Relaxed structures: Ag3In

In Ag3In, one In atom in 8 was replaced by Ge or Sn. All runs used one cell of 32 atoms, in which the atoms and the lattice relaxed.

Ge substituting for In in Ag3In (Pm-3m), 1 in 8, relaxed in PBE (VASP):
{"group": "Pm-3m", "cell": {"a": 8.457}, "sites": [["Ag", "12i", 0, 0.2481, 0.2481], ["Ag", "12j", 0.2494, 0.2494, 0.5], ["Ge", "1a", 0, 0, 0], ["In", "1b", 0.5, 0.5, 0.5], ["In", "3c", 0, 0.5, 0.5], ["In", "3d", 0, 0, 0.5]]}

Sn substituting for In in Ag3In (Pm-3m), 1 in 8, relaxed in PBE (VASP):
{"group": "Pm-3m", "cell": {"a": 8.482}, "sites": [["Ag", "12i", 0, 0.251, 0.251], ["Ag", "12j", 0.2499, 0.2499, 0.5], ["In", "1b", 0.5, 0.5, 0.5], ["In", "3c", 0, 0.5, 0.5], ["In", "3d", 0, 0, 0.5], ["Sn", "1a", 0, 0, 0]]}
